Relaxed structures: GeSi6C7

A uniaxial stress strained GeSi6C7 along [11-20]. Positive strain is tensile. Indices refer to the conventional cell of the ordered crystal (R3m). The atoms and the rest of the lattice relaxed, so that the only stress is the imposed one.

GeSi6C7 (R3m), -0.5% uniaxial strain along [11-20], relaxed in PBE:
{"group": "Cm", "cell": {"a": 5.407, "b": 3.103, "c": 17.95, "beta": 95.75}, "sites": [["C", "2a", 0.0332, 0.5, 0.6043], ["C", "2a", 0.1538, 0, 0.4629], ["C", "2a", 0.1802, 0.5, 0.0382], ["C", "2a", 0.2479, 0, 0.7457], ["C", "2a", 0.2744, 0.5, 0.3215], ["C", "2a", 0.3948, 0, 0.1796], ["C", "2a", 0.466, 0.5, 0.8979], ["Ge", "2a", 0.2854, 0, 0.8578], ["Si", "2a", 0.0014, 0, 0.0033], ["Si", "2a", 0.0691, 0.5, 0.7109], ["Si", "2a", 0.1888, 0, 0.5693], ["Si", "2a", 0.216, 0.5, 0.1446], ["Si", "2a", 0.3093, 0.5, 0.4279], ["Si", "2a", 0.4298, 0, 0.2862]]}

GeSi6C7 (R3m), +0.5% uniaxial strain along [11-20], relaxed in PBE:
{"group": "Cm", "cell": {"a": 5.395, "b": 3.134, "c": 17.936, "beta": 95.77}, "sites": [["C", "2a", 0.0341, 0, 0.1022], ["C", "2a", 0.1084, 0.5, 0.8205], ["C", "2a", 0.2267, 0, 0.6785], ["C", "2a", 0.2507, 0.5, 0.2544], ["C", "2a", 0.3214, 0, 0.9618], ["C", "2a", 0.3452, 0.5, 0.5371], ["C", "2a", 0.4637, 0, 0.3958], ["Ge", "2a", 0.2135, 0.5, 0.1421], ["Si", "2a", 0.0723, 0.5, 0.7138], ["Si", "2a", 0.1907, 0, 0.5721], ["Si", "2a", 0.2862, 0, 0.8554], ["Si", "2a", 0.3092, 0.5, 0.4307], ["Si", "2a", 0.4285, 0, 0.289], ["Si", "2a", 0.4992, 0.5, 0.9967]]}

GeSi6C7 (R3m), +1% uniaxial strain along [11-20], relaxed in PBE:
{"group": "Cm", "cell": {"a": 5.389, "b": 3.149, "c": 17.93, "beta": 95.78}, "sites": [["C", "2a", 0.0342, 0, 0.1023], ["C", "2a", 0.1101, 0.5, 0.8206], ["C", "2a", 0.2273, 0, 0.6785], ["C", "2a", 0.25, 0.5, 0.2544], ["C", "2a", 0.3222, 0, 0.9619], ["C", "2a", 0.3447, 0.5, 0.5371], ["C", "2a", 0.4622, 0, 0.3958], ["Ge", "2a", 0.2129, 0.5, 0.142], ["Si", "2a", 0.0733, 0.5, 0.7137], ["Si", "2a", 0.1907, 0, 0.572], ["Si", "2a", 0.2874, 0, 0.8554], ["Si", "2a", 0.3082, 0.5, 0.4306], ["Si", "2a", 0.4273, 0, 0.2889], ["Si", "2a", 0.4996, 0.5, 0.9967]]}

GeSi6C7 (R3m), +1% uniaxial strain along [11-20], other dimensions held, relaxed in PBE:
{"group": "Cm", "cell": {"a": 5.401, "b": 3.149, "c": 17.943, "beta": 95.76}, "sites": [["C", "2a", 0.0342, 0, 0.1023], ["C", "2a", 0.1095, 0.5, 0.8206], ["C", "2a", 0.2271, 0, 0.6785], ["C", "2a", 0.2503, 0.5, 0.2544], ["C", "2a", 0.3219, 0, 0.9619], ["C", "2a", 0.3449, 0.5, 0.5371], ["C", "2a", 0.4628, 0, 0.3958], ["Ge", "2a", 0.213, 0.5, 0.142], ["Si", "2a", 0.0729, 0.5, 0.7137], ["Si", "2a", 0.1907, 0, 0.572], ["Si", "2a", 0.287, 0, 0.8554], ["Si", "2a", 0.3085, 0.5, 0.4306], ["Si", "2a", 0.4277, 0, 0.2889], ["Si", "2a", 0.4994, 0.5, 0.9967]]}
